Relaxed structures: AlOCl

In AlOCl, every Al atom was replaced by Sc, In or Tl. Each began in the structure of AlOCl, and the atoms and the lattice relaxed within its symmetry.

AlOCl (Pmmn), relaxed in r2SCAN+D3(BJ) (VASP):
{"group": "Pmmn", "origin": 2, "cell": {"a": 3.134, "b": 3.61, "c": 7.757}, "sites": [["Al", "2a", 0.25, 0.25, 0.8942], ["Cl", "2b", 0.25, 0.75, 0.3208], ["O", "2b", 0.25, 0.75, 0.9501]]}

AlOCl (Pmmn), relaxed in r2SCAN+rVV10 (VASP):
{"group": "Pmmn", "origin": 2, "cell": {"a": 3.137, "b": 3.611, "c": 7.752}, "sites": [["Al", "2a", 0.25, 0.25, 0.894], ["Cl", "2b", 0.25, 0.75, 0.3213], ["O", "2b", 0.25, 0.75, 0.9501]]}

AlOCl (Pmmn), relaxed in HSE06+D3(BJ) (VASP):
{"group": "Pmmn", "origin": 2, "cell": {"a": 3.119, "b": 3.599, "c": 7.699}, "sites": [["Al", "2a", 0.25, 0.25, 0.8937], ["Cl", "2b", 0.25, 0.75, 0.3222], ["O", "2b", 0.25, 0.75, 0.9496]]}

ScOCl (Pmmn), relaxed in r2SCAN+rVV10 (VASP):
{"group": "Pmmn", "origin": 2, "cell": {"a": 3.467, "b": 3.954, "c": 8.058}, "sites": [["Cl", "2b", 0.25, 0.75, 0.3416], ["O", "2b", 0.25, 0.75, 0.961], ["Sc", "2a", 0.25, 0.25, 0.8827]]}

ScOCl (Pmmn), relaxed in HSE06+D3(BJ) (VASP):
{"group": "Pmmn", "origin": 2, "cell": {"a": 3.449, "b": 3.929, "c": 7.967}, "sites": [["Cl", "2b", 0.25, 0.75, 0.344], ["O", "2b", 0.25, 0.75, 0.9611], ["Sc", "2a", 0.25, 0.25, 0.8817]]}

InOCl (Pmmn), relaxed in r2SCAN+D3(BJ) (VASP):
{"group": "Pmmn", "origin": 2, "cell": {"a": 3.539, "b": 4.089, "c": 8.056}, "sites": [["Cl", "2b", 0.25, 0.75, 0.3468], ["In", "2a", 0.25, 0.25, 0.8763], ["O", "2b", 0.25, 0.75, 0.9534]]}

InOCl (Pmmn), relaxed in rev-vdW-DF2 (VASP):
{"group": "Pmmn", "origin": 2, "cell": {"a": 3.562, "b": 4.116, "c": 8.088}, "sites": [["Cl", "2b", 0.25, 0.75, 0.3489], ["In", "2a", 0.25, 0.25, 0.8752], ["O", "2b", 0.25, 0.75, 0.9541]]}

InOCl (Pmmn), relaxed in r2SCAN+rVV10 (VASP):
{"group": "Pmmn", "origin": 2, "cell": {"a": 3.538, "b": 4.087, "c": 8.022}, "sites": [["Cl", "2b", 0.25, 0.75, 0.3484], ["In", "2a", 0.25, 0.25, 0.8757], ["O", "2b", 0.25, 0.75, 0.9531]]}

InOCl (Pmmn), relaxed in HSE06+D3(BJ) (VASP):
{"group": "Pmmn", "origin": 2, "cell": {"a": 3.523, "b": 4.06, "c": 7.938}, "sites": [["Cl", "2b", 0.25, 0.75, 0.3501], ["In", "2a", 0.25, 0.25, 0.8747], ["O", "2b", 0.25, 0.75, 0.9533]]}

TlOCl (Pmmn), relaxed in r2SCAN+rVV10 (VASP):
{"group": "Pmmn", "origin": 2, "cell": {"a": 3.69, "b": 4.207, "c": 8.068}, "sites": [["Cl", "2b", 0.25, 0.75, 0.3602], ["O", "2b", 0.25, 0.75, 0.9538], ["Tl", "2a", 0.25, 0.25, 0.8675]]}

TlOCl (Pmmn), relaxed in HSE06+D3(BJ) (VASP):
{"group": "Pmmn", "origin": 2, "cell": {"a": 3.676, "b": 4.14, "c": 7.998}, "sites": [["Cl", "2b", 0.25, 0.75, 0.3599], ["O", "2b", 0.25, 0.75, 0.9539], ["Tl", "2a", 0.25, 0.25, 0.8661]]}
